Orthorhombic TaWRu2 from first principles

TaWRu2 was built from TaNbRu2 (Pmmm; itself made from TaRu by substitution) by replacing Nb by W.

How was it computed?
PBE: plane-wave DFT (VASP), gave the structure
MACE-MPA-0: machine-learned potential, relaxed for itself

Computing times, on virtual CPUs of a shared server
Method | k-points | One run
PBE (VASP) | 12×11×6 | 99 s on 1 CPU
LAK (VASP) | 12×11×6 | 2.3 min on 2 CPUs
MACE-MPA-0 | n/a | under 1 s on 1 CPU
One run is the wall time to compute the 4-atom cell from scratch, at fixed geometry with those k-points, plus any analysis of its bands, orbitals and charges, which differs between methods.

A machine-learned potential finds that this structure, once disturbed, distorts and gains at least 73 meV per atom. The density of states is a broadened average over interpolated bands, and can be 20% or more from the value at the Fermi level itself. The Fermi velocity is from interpolated bands, which at times puts it 10 to 20% too low.

Where are the atoms?
data_TaWRu2
_symmetry_space_group_name_H-M 'Pmmm'
_symmetry_Int_Tables_number 47
_cell_length_a 2.926
_cell_length_b 3.658
_cell_length_c 5.8
_cell_angle_alpha 90
_cell_angle_beta 90
_cell_angle_gamma 90
loop_
_atom_site_label
_atom_site_fract_x
_atom_site_fract_y
_atom_site_fract_z
W1 0.5 0.5 0
Ru1 0 0 0.2454
Ta1 0.5 0.5 0.5

What does the calculation predict?
Formation energy (eV/atom): PBE gives −0.055, MACE-MPA-0 gives −0.071
Volume per atom (Å³): PBE gives 15.52, MACE-MPA-0 gives 15.57
Bulk modulus (GPa): MACE-MPA-0 gives 242
Density of states at E_F (states/eV per atom): PBE gives 1.10
Mean Fermi velocity (10⁵ m/s): PBE gives 4.1

It has no band gap in PBE, and the states at the Fermi level are mainly Ru d and W d.

What is known of its stability?
At 0 K, MACE-MPA-0 finds it unstable, with imaginary vibration in a supercell of 64 atoms (down to 58i cm⁻¹).